Relaxed structures: CuGaTe2

The amount of As in CuGaTe2 was varied, by putting it in place of one Ga atom in cells of 40 and 16 atoms. In each cell the atoms and the lattice relaxed.

As substituting for Ga in CuGaTe2 (I-42d), 10% As, relaxed in HSE06:
{"group": "I-4", "cell": {"a": 13.593, "c": 12.083}, "sites": [["As", "2d", 0, 0.5, 0.75], ["Cu", "2b", 0, 0, 0.5], ["Cu", "2c", 0, 0.5, 0.25], ["Cu", "8g", 0.0982, 0.8013, 0.7509], ["Cu", "8g", 0.1007, 0.298, 0.0041], ["Ga", "2a", 0, 0, 0], ["Ga", "8g", 0.0998, 0.2983, 0.4975], ["Ga", "8g", 0.1009, 0.8, 0.2497], ["Te", "8g", 0.048, 0.6486, 0.1256], ["Te", "8g", 0.0495, 0.1529, 0.8764], ["Te", "8g", 0.0506, 0.1461, 0.3731], ["Te", "8g", 0.0558, 0.6586, 0.6174], ["Te", "8g", 0.2469, 0.7509, 0.8737]]}

As substituting for Ga in CuGaTe2 (I-42d), 10% As, relaxed in PBEsol:
{"group": "I-4", "cell": {"a": 13.421, "c": 11.992}, "sites": [["As", "2d", 0, 0.5, 0.75], ["Cu", "2b", 0, 0, 0.5], ["Cu", "2c", 0, 0.5, 0.25], ["Cu", "8g", 0.0983, 0.8019, 0.7507], ["Cu", "8g", 0.1008, 0.298, 0.0037], ["Ga", "2a", 0, 0, 0], ["Ga", "8g", 0.0998, 0.2989, 0.498], ["Ga", "8g", 0.1009, 0.7997, 0.2499], ["Te", "8g", 0.0445, 0.647, 0.1255], ["Te", "8g", 0.048, 0.1559, 0.8762], ["Te", "8g", 0.052, 0.1433, 0.3737], ["Te", "8g", 0.0593, 0.6606, 0.6178], ["Te", "8g", 0.2451, 0.7543, 0.8737]]}

As substituting for Ga in CuGaTe2 (I-42d), 10% As, relaxed in r2SCAN:
{"group": "I-4", "cell": {"a": 13.527, "c": 12.066}, "sites": [["As", "2d", 0, 0.5, 0.75], ["Cu", "2b", 0, 0, 0.5], ["Cu", "2c", 0, 0.5, 0.25], ["Cu", "8g", 0.0981, 0.8017, 0.7504], ["Cu", "8g", 0.101, 0.2979, 0.004], ["Ga", "2a", 0, 0, 0], ["Ga", "8g", 0.0997, 0.2986, 0.4977], ["Ga", "8g", 0.101, 0.7998, 0.2497], ["Te", "8g", 0.0459, 0.6477, 0.1255], ["Te", "8g", 0.0486, 0.1547, 0.8763], ["Te", "8g", 0.0512, 0.1444, 0.3733], ["Te", "8g", 0.0581, 0.6602, 0.6172], ["Te", "8g", 0.2457, 0.7527, 0.8735]]}

As substituting for Ga in CuGaTe2 (I-42d), 25% As, relaxed in HSE06:
16
Lattice="-3.0529 3.0477 6.0747 3.0529 -3.0477 6.0747 6.1137 6.1033 0" pbc="T T T"
As 3.055 0.002 3.046
Cu 6.112 3.054 3.067
Te 4.587 4.539 4.534
Te 1.45 1.636 4.638
Cu 3.096 3.054 6.07
Cu 9.128 3.053 6.07
Ga 0.045 6.101 6.077
Ga 6.073 6.102 6.077
Te 1.666 4.64 7.546
Te 4.451 7.563 7.546
Te 1.547 -1.513 7.583
Te 4.563 1.517 7.583
Cu 3.055 0.002 9.085
Ga 6.112 3.054 9.099
Te 4.584 4.616 10.609
Te 1.607 1.415 10.713

As substituting for Ga in CuGaTe2 (I-42d), 25% As, relaxed in PBEsol:
16
Lattice="-3.0175 3.0116 6.0155 3.0175 -3.0116 6.0155 6.0388 6.027 0" pbc="T T T"
As 3.018 0.001 3.019
Cu 6.038 3.014 3.047
Te 4.534 4.443 4.497
Te 1.433 1.679 4.587
Cu 3.057 3.023 6.011
Cu 9.019 3.006 6.011
Ga 0.034 6.013 6.018
Ga 6.007 6.039 6.018
Te 1.579 -1.497 7.503
Te 4.458 1.499 7.503
Te 1.694 4.585 7.476
Te 4.347 7.467 7.476
Cu 3.018 0.001 8.985
Ga 6.038 3.014 9.009
Te 4.525 4.598 10.513
Te 1.586 1.334 10.603

As substituting for Ga in CuGaTe2 (I-42d), 25% As, relaxed in r2SCAN:
16
Lattice="-3.0406 3.0357 6.0585 3.0406 -3.0357 6.0585 6.0885 6.0787 0" pbc="T T T"
As 3.042 0.002 3.037
Cu 6.087 3.041 3.056
Te 4.573 4.495 4.524
Te 1.444 1.668 4.628
Cu 3.083 3.048 6.055
Cu 9.091 3.035 6.055
Ga 0.039 6.071 6.061
Ga 6.053 6.083 6.061
Te 1.692 4.628 7.522
Te 4.4 7.526 7.522
Te 1.571 -1.508 7.562
Te 4.514 1.512 7.562
Cu 3.042 0.002 9.065
Ga 6.087 3.041 9.076
Te 4.56 4.623 10.582
Te 1.6 1.371 10.687
